Relaxed structures: Al2B3N4P

In Al2B3N4P, every Al atom was replaced by Ga or In. Each began in the structure of Al2B3N4P, and the atoms and the lattice relaxed within its symmetry.

Al2B3N4P (R3m), unstable to distortion according to a learned potential, relaxed in r2SCAN+rVV10 (VASP):
{"group": "R3m", "cell": {"a": 2.696, "c": 43.09}, "sites": [["Al", "3a", 0, 0, 0.3736], ["Al", "3a", 0, 0, 0.8335], ["B", "3a", 0, 0, 0.2234], ["B", "3a", 0, 0, 0.6048], ["B", "3a", 0, 0, 0.9862], ["N", "3a", 0, 0, 0.0217], ["N", "3a", 0, 0, 0.2593], ["N", "3a", 0, 0, 0.6406], ["N", "3a", 0, 0, 0.8782], ["P", "3a", 0, 0, 0.4287]]}

Ga2B3N4P (R3m), unstable to distortion according to a learned potential, relaxed in PBE+D3(BJ) (VASP):
{"group": "R3m", "cell": {"a": 2.689, "c": 43.772}, "sites": [["B", "3a", 0, 0, 0.0147], ["B", "3a", 0, 0, 0.3954], ["B", "3a", 0, 0, 0.7762], ["Ga", "3a", 0, 0, 0.1667], ["Ga", "3a", 0, 0, 0.6243], ["N", "3a", 0, 0, 0.1206], ["N", "3a", 0, 0, 0.36], ["N", "3a", 0, 0, 0.7405], ["N", "3a", 0, 0, 0.9802], ["P", "3a", 0, 0, 0.5712]]}

In2B3N4P (R3m), unstable to distortion according to a learned potential, relaxed in r2SCAN+rVV10 (VASP):
{"group": "R3m", "cell": {"a": 2.797, "c": 45.824}, "sites": [["B", "3a", 0, 0, 0.0169], ["B", "3a", 0, 0, 0.3955], ["B", "3a", 0, 0, 0.774], ["In", "3a", 0, 0, 0.1662], ["In", "3a", 0, 0, 0.6236], ["N", "3a", 0, 0, 0.1178], ["N", "3a", 0, 0, 0.3621], ["N", "3a", 0, 0, 0.7402], ["N", "3a", 0, 0, 0.9846], ["P", "3a", 0, 0, 0.5691]]}
